Relaxed structures: RhCuAl2

In RhCuAl2, every Cu atom was replaced by Co, Ni or Pt. Each began in the structure of RhCuAl2, and the atoms and the lattice relaxed within its symmetry.

RhPtAl2 (C2/m), held on the lattice of RhCuAl2, relaxed in PBEsol:
{"group": "C2/m", "cell": {"a": 8.219, "b": 2.853, "c": 4.71, "beta": 102.3}, "sites": [["Al", "4i", 0.2485, 0, 0.746], ["Pt", "2a", 0, 0, 0], ["Rh", "2d", 0, 0.5, 0.5]]}
